Relaxed structures: Li3FeF6

The amount of O in Li3FeF6 was varied, by putting it in place of one F atom in cells of 30 and 10 atoms. In each cell the atoms and the lattice relaxed.

O substituting for F in Li3FeF6 (P-31m), 5.56% O, spin-polarized, relaxed in LDA (VASP):
30
Lattice="4.7508 -0.0106 4.71 -2.3676 4.1008 4.6928 -2.3662 -4.1196 4.71" pbc="T T T"
Li 0 0 2.303
F 0.747 -1.294 3.448
F -1.495 -0.003 3.438
F 0.75 1.293 3.438
F -1.643 -2.847 3.575
F 3.287 0 3.575
O -1.658 2.871 3.672
Fe -0.003 0.006 4.683
Fe -2.322 4.022 4.654
F -0.74 -1.299 5.916
F 1.495 -0.009 5.916
F -0.741 1.284 5.94
Li -2.347 -1.395 6.992
Li 2.382 1.335 6.992
Li 0.005 -2.728 7.059
Li 2.361 -1.368 7.059
Li 0.01 -0.017 7.052
Li -2.347 1.339 7.07
Li 0.014 2.702 7.07
F 0.757 -1.311 8.179
F -1.481 -0.023 8.184
F 0.76 1.271 8.184
Fe 0.011 -0.02 9.416
F 1.667 -2.888 10.566
F -3.266 -0.023 10.565
F 1.653 2.817 10.565
F -0.731 -1.308 10.682
F 1.498 -0.021 10.682
F -0.738 1.279 10.66
Li -0.006 0.011 11.791

O substituting for F in Li3FeF6 (P-31m), 16.7% O, spin-polarized, relaxed in LDA (VASP):
10
Lattice="4.7613 0.0249 0.0291 -2.3591 4.086 -0.0582 0.0284 -0.0491 4.6742" pbc="T T T"
F -0.704 1.22 1.13
F 1.681 2.792 1.208
F -0.856 4.052 1.179
Li -0.008 0.014 2.314
Li 2.377 1.333 2.306
Li 0.059 2.719 2.277
F 3.279 0.023 3.489
F 0.743 1.283 3.46
O -1.635 2.831 3.572
Fe -2.291 3.968 4.568
